Relaxed structures: NbMoRu

In NbMoRu, every Nb atom was replaced by Ti or W. Each began in the structure of NbMoRu, and the atoms and the lattice relaxed within its symmetry.

NbMoRu (P4/nmm), relaxed in PBEsol (our DFT code):
{"group": "P4/nmm", "origin": 2, "cell": {"a": 3.146, "c": 9.425}, "sites": [["Mo", "2c", 0.25, 0.25, 0.4222], ["Nb", "2c", 0.25, 0.25, 0.7598], ["Ru", "2c", 0.25, 0.25, 0.0965]]}

NbMoRu (P4/nmm), relaxed in LDA (VASP):
{"group": "P4/nmm", "origin": 2, "cell": {"a": 3.138, "c": 9.381}, "sites": [["Mo", "2c", 0.25, 0.25, 0.4225], ["Nb", "2c", 0.25, 0.25, 0.7599], ["Ru", "2c", 0.25, 0.25, 0.0956]]}

NbMoRu (P4/nmm), relaxed in HSE06 (our DFT code):
{"group": "P4/nmm", "origin": 2, "cell": {"a": 3.139, "c": 9.537}, "sites": [["Mo", "2c", 0.25, 0.25, 0.4233], ["Nb", "2c", 0.25, 0.25, 0.7591], ["Ru", "2c", 0.25, 0.25, 0.0986]]}

NbMoRu (P4/nmm), relaxed in HSE12s (our DFT code):
{"group": "P4/nmm", "origin": 2, "cell": {"a": 3.131, "c": 9.539}, "sites": [["Mo", "2c", 0.25, 0.25, 0.4235], ["Nb", "2c", 0.25, 0.25, 0.7591], ["Ru", "2c", 0.25, 0.25, 0.0988]]}

TiMoRu (P4/nmm), relaxed in PBEsol (our DFT code):
{"group": "P4/nmm", "origin": 2, "cell": {"a": 3.073, "c": 9.276}, "sites": [["Mo", "2c", 0.25, 0.25, 0.4207], ["Ru", "2c", 0.25, 0.25, 0.0921], ["Ti", "2c", 0.25, 0.25, 0.7578]]}

TiMoRu (P4/nmm), relaxed in LDA (VASP):
{"group": "P4/nmm", "origin": 2, "cell": {"a": 3.052, "c": 9.215}, "sites": [["Mo", "2c", 0.25, 0.25, 0.4202], ["Ru", "2c", 0.25, 0.25, 0.092], ["Ti", "2c", 0.25, 0.25, 0.758]]}

TiMoRu (P4/nmm), relaxed in HSE06 (our DFT code):
{"group": "P4/nmm", "origin": 2, "cell": {"a": 3.084, "c": 9.326}, "sites": [["Mo", "2c", 0.25, 0.25, 0.4237], ["Ru", "2c", 0.25, 0.25, 0.094], ["Ti", "2c", 0.25, 0.25, 0.7594]]}

TiMoRu (P4/nmm), relaxed in HSE12s (our DFT code):
{"group": "P4/nmm", "origin": 2, "cell": {"a": 3.076, "c": 9.328}, "sites": [["Mo", "2c", 0.25, 0.25, 0.424], ["Ru", "2c", 0.25, 0.25, 0.0941], ["Ti", "2c", 0.25, 0.25, 0.7597]]}

WMoRu (P4/nmm), relaxed in PBEsol (our DFT code):
{"group": "P4/nmm", "origin": 2, "cell": {"a": 3.153, "c": 9.102}, "sites": [["Mo", "2c", 0.25, 0.25, 0.4182], ["Ru", "2c", 0.25, 0.25, 0.0995], ["W", "2c", 0.25, 0.25, 0.7648]]}

WMoRu (P4/nmm), relaxed in LDA (VASP):
{"group": "P4/nmm", "origin": 2, "cell": {"a": 3.14, "c": 9.017}, "sites": [["Mo", "2c", 0.25, 0.25, 0.4182], ["Ru", "2c", 0.25, 0.25, 0.0991], ["W", "2c", 0.25, 0.25, 0.7661]]}

WMoRu (P4/nmm), relaxed in HSE06 (our DFT code):
{"group": "P4/nmm", "origin": 2, "cell": {"a": 3.136, "c": 9.261}, "sites": [["Mo", "2c", 0.25, 0.25, 0.4193], ["Ru", "2c", 0.25, 0.25, 0.1034], ["W", "2c", 0.25, 0.25, 0.7625]]}

WMoRu (P4/nmm), relaxed in HSE12s (our DFT code):
{"group": "P4/nmm", "origin": 2, "cell": {"a": 3.128, "c": 9.245}, "sites": [["Mo", "2c", 0.25, 0.25, 0.4192], ["Ru", "2c", 0.25, 0.25, 0.1034], ["W", "2c", 0.25, 0.25, 0.7626]]}

WMoRu (P4/nmm), held on the lattice of NbMoRu, relaxed in r2SCAN (our DFT code):
{"group": "P4/nmm", "origin": 2, "cell": {"a": 3.163, "c": 9.525}, "sites": [["Mo", "2c", 0.25, 0.25, 0.4192], ["Ru", "2c", 0.25, 0.25, 0.1062], ["W", "2c", 0.25, 0.25, 0.7601]]}

WMoRu (P4/nmm), held on the lattice of NbMoRu, relaxed in PBEsol (our DFT code):
{"group": "P4/nmm", "origin": 2, "cell": {"a": 3.146, "c": 9.425}, "sites": [["Mo", "2c", 0.25, 0.25, 0.4191], ["Ru", "2c", 0.25, 0.25, 0.1041], ["W", "2c", 0.25, 0.25, 0.7607]]}

WMoRu (P4/nmm), held on the lattice of NbMoRu, relaxed in LDA (VASP):
{"group": "P4/nmm", "origin": 2, "cell": {"a": 3.138, "c": 9.381}, "sites": [["Mo", "2c", 0.25, 0.25, 0.4191], ["Ru", "2c", 0.25, 0.25, 0.1046], ["W", "2c", 0.25, 0.25, 0.7618]]}

WMoRu (P4/nmm), held on the lattice of NbMoRu, relaxed in HSE06 (our DFT code):
{"group": "P4/nmm", "origin": 2, "cell": {"a": 3.139, "c": 9.537}, "sites": [["Mo", "2c", 0.25, 0.25, 0.42], ["Ru", "2c", 0.25, 0.25, 0.1073], ["W", "2c", 0.25, 0.25, 0.7594]]}

WMoRu (P4/nmm), held on the lattice of NbMoRu, relaxed in HSE12s (our DFT code):
{"group": "P4/nmm", "origin": 2, "cell": {"a": 3.131, "c": 9.539}, "sites": [["Mo", "2c", 0.25, 0.25, 0.42], ["Ru", "2c", 0.25, 0.25, 0.1077], ["W", "2c", 0.25, 0.25, 0.7595]]}
